Relaxed structures: TiCu2Al

Films of TiCu2Al with (10-10) faces were cut to different thicknesses. Each has the bulk's composition, and bare surfaces. Indices refer to the conventional cell of the ordered crystal (P63/mmc). The in-plane lattice was held at the bulk's, and all atoms relaxed.

The (10-10) surface of TiCu2Al (P63/mmc), 3.5 Å film, relaxed in r2SCAN:
8
Lattice="4.1072 0 0 0 7.5876 0 0 0 15.3635" pbc="T T F"
Cu 0 4.461 6.234
Cu 0 6.921 6.234
Ti 0 1.897 7.067
Al 2.054 0 7.682
Al 2.054 3.794 7.682
Ti 0 5.691 8.297
Cu 0 0.667 9.13
Cu 0 3.127 9.13

The (10-10) surface of TiCu2Al (P63/mmc), 3.5 Å film, relaxed in PBEsol:
8
Lattice="4.0937 0 0 0 7.5465 0 0 0 15.3635" pbc="T T F"
Cu 0 4.433 6.252
Cu 0 6.886 6.252
Ti 0 1.887 7.053
Al 2.047 0 7.682
Al 2.047 3.773 7.682
Ti 0 5.66 8.311
Cu 0 0.66 9.112
Cu 0 3.113 9.112

The (10-10) surface of TiCu2Al (P63/mmc), 7.1 Å film, relaxed in r2SCAN:
16
Lattice="4.1072 0 0 0 7.5876 0 0 0 18.9089" pbc="T T F"
Cu 0 4.513 6.635
Cu 0 6.869 6.635
Ti 0 1.897 6.754
Al 2.054 0.185 7.533
Al 2.054 3.609 7.533
Ti 0 5.691 8.906
Cu 0 0.652 8.995
Cu 0 3.142 8.995
Cu 2.054 4.446 9.914
Cu 2.054 6.935 9.914
Ti 2.054 1.897 10.003
Al 0 3.979 11.375
Al 0 7.402 11.375
Ti 2.054 5.691 12.155
Cu 2.054 0.719 12.274
Cu 2.054 3.075 12.274

The (10-10) surface of TiCu2Al (P63/mmc), 7.1 Å film, relaxed in PBEsol:
16
Lattice="4.0937 0 0 0 7.5465 0 0 0 18.9089" pbc="T T F"
Cu 0 4.483 6.621
Cu 0 6.836 6.621
Ti 0 1.887 6.768
Al 2.047 0.169 7.539
Al 2.047 3.604 7.539
Ti 0 5.66 8.892
Cu 0 0.65 8.996
Cu 0 3.124 8.996
Cu 2.047 4.423 9.913
Cu 2.047 6.897 9.913
Ti 2.047 1.887 10.017
Al 0 3.942 11.37
Al 0 7.378 11.37
Ti 2.047 5.66 12.14
Cu 2.047 0.71 12.288
Cu 2.047 3.063 12.288

The (10-10) surface of TiCu2Al (P63/mmc), 10.6 Å film, relaxed in r2SCAN:
24
Lattice="4.1072 0 0 0 7.5876 0 0 0 22.4542" pbc="T T F"
Ti 0 1.897 6.631
Cu 0 4.51 6.667
Cu 0 6.871 6.667
Al 2.054 0.27 7.541
Al 2.054 3.524 7.541
Cu 0 0.671 8.91
Cu 0 3.122 8.91
Ti 0 5.691 8.914
Cu 2.054 4.453 9.958
Cu 2.054 6.928 9.958
Ti 2.054 1.897 10.104
Al 0 0 11.227
Al 0 3.794 11.227
Ti 2.054 5.691 12.35
Cu 2.054 0.659 12.496
Cu 2.054 3.135 12.496
Ti 0 1.897 13.541
Cu 0 4.465 13.544
Cu 0 6.916 13.544
Al 2.054 4.064 14.913
Al 2.054 7.318 14.913
Cu 0 0.717 15.787
Cu 0 3.077 15.787
Ti 0 5.691 15.824

The (10-10) surface of TiCu2Al (P63/mmc), 10.6 Å film, relaxed in PBEsol:
24
Lattice="4.0937 0 0 0 7.5465 0 0 0 22.4542" pbc="T T F"
Ti 0 1.887 6.657
Cu 0 4.483 6.661
Cu 0 6.836 6.661
Al 2.047 0.24 7.552
Al 2.047 3.533 7.552
Cu 0 0.668 8.917
Cu 0 3.106 8.917
Ti 0 5.66 8.907
Cu 2.047 4.432 9.965
Cu 2.047 6.888 9.965
Ti 2.047 1.887 10.098
Al 0 0 11.227
Al 0 3.773 11.227
Ti 2.047 5.66 12.356
Cu 2.047 0.659 12.489
Cu 2.047 3.115 12.489
Ti 0 1.887 13.547
Cu 0 4.441 13.537
Cu 0 6.879 13.537
Al 2.047 4.014 14.902
Al 2.047 7.306 14.902
Cu 0 0.71 15.793
Cu 0 3.063 15.793
Ti 0 5.66 15.797
